Relaxed structures: AgAuB2C2

Biaxial strain was applied to AgAuB2C2 in the (0001) plane. Positive strain is tensile. The atoms and the rest of the lattice relaxed, so that the only stress is the imposed one.

AgAuB2C2 (P-3m1), unstable to distortion according to a learned potential, relaxed in rev-vdW-DF2 (VASP):
{"group": "P-3m1", "cell": {"a": 2.756, "c": 10.137}, "sites": [["Ag", "1b", 0, 0, 0.5], ["Au", "1a", 0, 0, 0], ["B", "2d", "1/3", "2/3", 0.2835], ["C", "2d", "1/3", "2/3", 0.7145]]}

AgAuB2C2 (P-3m1), -1% biaxial strain in the (0001) plane, relaxed in rev-vdW-DF2 (VASP):
{"group": "P-3m1", "cell": {"a": 2.729, "c": 10.229}, "sites": [["Ag", "1b", 0, 0, 0.5], ["Au", "1a", 0, 0, 0], ["B", "2d", "1/3", "2/3", 0.2842], ["C", "2d", "1/3", "2/3", 0.7137]]}

AgAuB2C2 (P-3m1), -2% biaxial strain in the (0001) plane, relaxed in rev-vdW-DF2 (VASP):
{"group": "P-3m1", "cell": {"a": 2.701, "c": 10.31}, "sites": [["Ag", "1b", 0, 0, 0.5], ["Au", "1a", 0, 0, 0], ["B", "2d", "1/3", "2/3", 0.2847], ["C", "2d", "1/3", "2/3", 0.7133]]}

AgAuB2C2 (P-3m1), -3% biaxial strain in the (0001) plane, relaxed in rev-vdW-DF2 (VASP):
{"group": "P-3m1", "cell": {"a": 2.674, "c": 10.388}, "sites": [["Ag", "1b", 0, 0, 0.5], ["Au", "1a", 0, 0, 0], ["B", "2d", "1/3", "2/3", 0.2852], ["C", "2d", "1/3", "2/3", 0.7127]]}

AgAuB2C2 (P-3m1), -3% biaxial strain in the (0001) plane, other dimensions held, relaxed in rev-vdW-DF2 (VASP):
{"group": "P-3m1", "cell": {"a": 2.674, "c": 10.138}, "sites": [["Ag", "1b", 0, 0, 0.5], ["Au", "1a", 0, 0, 0], ["B", "2d", "1/3", "2/3", 0.2808], ["C", "2d", "1/3", "2/3", 0.717]]}
